Relaxed structures: In3GaPAs3

Biaxial strain was applied to In3GaPAs3 in the (001) plane. Positive strain is tensile. Indices refer to the conventional cell of the ordered crystal (Cm). The atoms and the rest of the lattice relaxed, so that the only stress is the imposed one.

In3GaPAs3 (Cm), relaxed in r2SCAN (VASP):
{"group": "Cm", "cell": {"a": 13.947, "b": 4.204, "c": 7.284, "beta": 99.84}, "sites": [["As", "2a", 0.2481, 0.5, 0.2519], ["As", "2a", 0.26, 0, 0.7507], ["As", "2a", 0.4941, 0.5, 0.9834], ["Ga", "2a", 0.4392, 0, 0.805], ["In", "2a", 0.1847, 0.5, 0.568], ["In", "2a", 0.1862, 0, 0.0565], ["In", "2a", 0.4394, 0.5, 0.32], ["P", "2a", 0.4983, 0, 0.5146]]}

In3GaPAs3 (Cm), relaxed in BEEF-vdW (VASP):
{"group": "Cm", "cell": {"a": 14.202, "b": 4.281, "c": 7.418, "beta": 99.85}, "sites": [["As", "2a", 0.2482, 0.5, 0.2526], ["As", "2a", 0.2597, 0, 0.7505], ["As", "2a", 0.4943, 0.5, 0.9836], ["Ga", "2a", 0.4393, 0, 0.8037], ["In", "2a", 0.1841, 0.5, 0.5679], ["In", "2a", 0.1865, 0, 0.0568], ["In", "2a", 0.4395, 0.5, 0.3208], ["P", "2a", 0.4983, 0, 0.5142]]}

In3GaPAs3 (Cm), -2% biaxial strain in the (001) plane, relaxed in r2SCAN (VASP):
{"group": "Cm", "cell": {"a": 13.67, "b": 4.12, "c": 7.386, "beta": 98.81}, "sites": [["As", "2a", 0.2475, 0.5, 0.2526], ["As", "2a", 0.2596, 0, 0.7514], ["As", "2a", 0.4934, 0.5, 0.9839], ["Ga", "2a", 0.4398, 0, 0.805], ["In", "2a", 0.1852, 0.5, 0.5668], ["In", "2a", 0.1867, 0, 0.0555], ["In", "2a", 0.4401, 0.5, 0.3194], ["P", "2a", 0.4977, 0, 0.5153]]}

In3GaPAs3 (Cm), -2% biaxial strain in the (001) plane, relaxed in PBEsol (Quantum ESPRESSO):
{"group": "Cm", "cell": {"a": 13.628, "b": 4.106, "c": 7.368, "beta": 98.8}, "sites": [["As", "2a", 0.2477, 0.5, 0.2529], ["As", "2a", 0.2595, 0, 0.7512], ["As", "2a", 0.4933, 0.5, 0.9845], ["Ga", "2a", 0.4401, 0, 0.8049], ["In", "2a", 0.1847, 0.5, 0.5665], ["In", "2a", 0.1867, 0, 0.0553], ["In", "2a", 0.4405, 0.5, 0.3197], ["P", "2a", 0.4975, 0, 0.5149]]}

In3GaPAs3 (Cm), -2% biaxial strain in the (001) plane, relaxed in BEEF-vdW (VASP):
{"group": "Cm", "cell": {"a": 13.918, "b": 4.195, "c": 7.518, "beta": 98.85}, "sites": [["As", "2a", 0.2476, 0.5, 0.2532], ["As", "2a", 0.2594, 0, 0.7513], ["As", "2a", 0.4936, 0.5, 0.984], ["Ga", "2a", 0.44, 0, 0.8037], ["In", "2a", 0.1846, 0.5, 0.5669], ["In", "2a", 0.1869, 0, 0.0559], ["In", "2a", 0.4402, 0.5, 0.3203], ["P", "2a", 0.4977, 0, 0.5148]]}

In3GaPAs3 (Cm), -1% biaxial strain in the (001) plane, relaxed in r2SCAN (VASP):
{"group": "Cm", "cell": {"a": 13.809, "b": 4.162, "c": 7.334, "beta": 99.32}, "sites": [["As", "2a", 0.2478, 0.5, 0.2523], ["As", "2a", 0.2598, 0, 0.7511], ["As", "2a", 0.4938, 0.5, 0.9836], ["Ga", "2a", 0.4395, 0, 0.805], ["In", "2a", 0.1849, 0.5, 0.5675], ["In", "2a", 0.1864, 0, 0.0561], ["In", "2a", 0.4397, 0.5, 0.3196], ["P", "2a", 0.498, 0, 0.5149]]}

In3GaPAs3 (Cm), -1% biaxial strain in the (001) plane, relaxed in PBEsol (Quantum ESPRESSO):
{"group": "Cm", "cell": {"a": 13.767, "b": 4.148, "c": 7.313, "beta": 99.32}, "sites": [["As", "2a", 0.2481, 0.5, 0.2526], ["As", "2a", 0.2597, 0, 0.7508], ["As", "2a", 0.4938, 0.5, 0.9841], ["Ga", "2a", 0.4397, 0, 0.8049], ["In", "2a", 0.1844, 0.5, 0.5671], ["In", "2a", 0.1864, 0, 0.0559], ["In", "2a", 0.4401, 0.5, 0.32], ["P", "2a", 0.4979, 0, 0.5145]]}

In3GaPAs3 (Cm), -1% biaxial strain in the (001) plane, relaxed in BEEF-vdW (VASP):
{"group": "Cm", "cell": {"a": 14.06, "b": 4.238, "c": 7.468, "beta": 99.35}, "sites": [["As", "2a", 0.2479, 0.5, 0.253], ["As", "2a", 0.2596, 0, 0.751], ["As", "2a", 0.494, 0.5, 0.9837], ["Ga", "2a", 0.4397, 0, 0.8036], ["In", "2a", 0.1844, 0.5, 0.5676], ["In", "2a", 0.1866, 0, 0.0564], ["In", "2a", 0.4398, 0.5, 0.3204], ["P", "2a", 0.498, 0, 0.5144]]}

In3GaPAs3 (Cm), +1% biaxial strain in the (001) plane, relaxed in r2SCAN (VASP):
{"group": "Cm", "cell": {"a": 14.088, "b": 4.246, "c": 7.234, "beta": 100.39}, "sites": [["As", "2a", 0.2484, 0.5, 0.2513], ["As", "2a", 0.2601, 0, 0.7501], ["As", "2a", 0.4945, 0.5, 0.9834], ["Ga", "2a", 0.4389, 0, 0.8054], ["In", "2a", 0.1845, 0.5, 0.5682], ["In", "2a", 0.186, 0, 0.0567], ["In", "2a", 0.4391, 0.5, 0.3205], ["P", "2a", 0.4985, 0, 0.5145]]}

In3GaPAs3 (Cm), +1% biaxial strain in the (001) plane, relaxed in PBEsol (Quantum ESPRESSO):
{"group": "Cm", "cell": {"a": 14.045, "b": 4.231, "c": 7.205, "beta": 100.43}, "sites": [["As", "2a", 0.2487, 0.5, 0.2517], ["As", "2a", 0.26, 0, 0.7499], ["As", "2a", 0.4945, 0.5, 0.9836], ["Ga", "2a", 0.4391, 0, 0.8052], ["In", "2a", 0.1839, 0.5, 0.5683], ["In", "2a", 0.186, 0, 0.0568], ["In", "2a", 0.4393, 0.5, 0.3207], ["P", "2a", 0.4985, 0, 0.5138]]}

In3GaPAs3 (Cm), +1% biaxial strain in the (001) plane, relaxed in BEEF-vdW (VASP):
{"group": "Cm", "cell": {"a": 14.344, "b": 4.323, "c": 7.369, "beta": 100.37}, "sites": [["As", "2a", 0.2486, 0.5, 0.2523], ["As", "2a", 0.2597, 0, 0.7501], ["As", "2a", 0.4947, 0.5, 0.9833], ["Ga", "2a", 0.439, 0, 0.8037], ["In", "2a", 0.1839, 0.5, 0.5685], ["In", "2a", 0.1863, 0, 0.0574], ["In", "2a", 0.4393, 0.5, 0.321], ["P", "2a", 0.4985, 0, 0.5138]]}

In3GaPAs3 (Cm), +2% biaxial strain in the (001) plane, relaxed in r2SCAN (VASP):
{"group": "Cm", "cell": {"a": 14.228, "b": 4.288, "c": 7.187, "beta": 100.93}, "sites": [["As", "2a", 0.0053, 0, 0.0168], ["As", "2a", 0.2398, 0.5, 0.2503], ["As", "2a", 0.2513, 0, 0.7491], ["Ga", "2a", 0.0614, 0.5, 0.1945], ["In", "2a", 0.0612, 0, 0.6792], ["In", "2a", 0.3142, 0.5, 0.9429], ["In", "2a", 0.3157, 0, 0.4314], ["P", "2a", 0.0012, 0.5, 0.4857]]}

In3GaPAs3 (Cm), +2% biaxial strain in the (001) plane, relaxed in PBEsol (Quantum ESPRESSO):
{"group": "Cm", "cell": {"a": 14.185, "b": 4.273, "c": 7.155, "beta": 101.02}, "sites": [["As", "2a", 0.2489, 0.5, 0.2515], ["As", "2a", 0.2602, 0, 0.7495], ["As", "2a", 0.4948, 0.5, 0.9834], ["Ga", "2a", 0.4389, 0, 0.8052], ["In", "2a", 0.1837, 0.5, 0.5688], ["In", "2a", 0.1858, 0, 0.0572], ["In", "2a", 0.439, 0.5, 0.3209], ["P", "2a", 0.4987, 0, 0.5135]]}

In3GaPAs3 (Cm), +2% biaxial strain in the (001) plane, relaxed in BEEF-vdW (VASP):
{"group": "Cm", "cell": {"a": 14.486, "b": 4.366, "c": 7.324, "beta": 100.89}, "sites": [["As", "2a", 0.005, 0, 0.0169], ["As", "2a", 0.2402, 0.5, 0.2503], ["As", "2a", 0.2512, 0, 0.7481], ["Ga", "2a", 0.0613, 0.5, 0.1962], ["In", "2a", 0.0609, 0, 0.6788], ["In", "2a", 0.3138, 0.5, 0.9422], ["In", "2a", 0.3163, 0, 0.4312], ["P", "2a", 0.0013, 0.5, 0.4863]]}

In3GaPAs3 (Cm), +2% biaxial strain in the (001) plane, other dimensions held, relaxed in r2SCAN (VASP):
{"group": "Cm", "cell": {"a": 14.227, "b": 4.288, "c": 7.29, "beta": 100.03}, "sites": [["As", "2a", 0.2486, 0.5, 0.2511], ["As", "2a", 0.2599, 0, 0.75], ["As", "2a", 0.4947, 0.5, 0.9832], ["Ga", "2a", 0.4386, 0, 0.8049], ["In", "2a", 0.1847, 0.5, 0.5685], ["In", "2a", 0.186, 0, 0.0575], ["In", "2a", 0.4389, 0.5, 0.3207], ["P", "2a", 0.4987, 0, 0.5142]]}

In3GaPAs3 (Cm), +2% biaxial strain in the (001) plane, other dimensions held, relaxed in PBEsol (Quantum ESPRESSO):
{"group": "Cm", "cell": {"a": 14.184, "b": 4.273, "c": 7.263, "beta": 100.06}, "sites": [["As", "2a", 0.2487, 0.5, 0.2513], ["As", "2a", 0.2598, 0, 0.7495], ["As", "2a", 0.4947, 0.5, 0.9836], ["Ga", "2a", 0.439, 0, 0.8051], ["In", "2a", 0.1841, 0.5, 0.5684], ["In", "2a", 0.186, 0, 0.0573], ["In", "2a", 0.4391, 0.5, 0.3211], ["P", "2a", 0.4987, 0, 0.5136]]}

In3GaPAs3 (Cm), +2% biaxial strain in the (001) plane, other dimensions held, relaxed in BEEF-vdW (VASP):
{"group": "Cm", "cell": {"a": 14.486, "b": 4.366, "c": 7.423, "beta": 100.05}, "sites": [["As", "2a", 0.0051, 0, 0.0168], ["As", "2a", 0.2405, 0.5, 0.2502], ["As", "2a", 0.2514, 0, 0.7481], ["Ga", "2a", 0.0612, 0.5, 0.1966], ["In", "2a", 0.0608, 0, 0.6786], ["In", "2a", 0.3137, 0.5, 0.942], ["In", "2a", 0.3159, 0, 0.4313], ["P", "2a", 0.0013, 0.5, 0.4863]]}
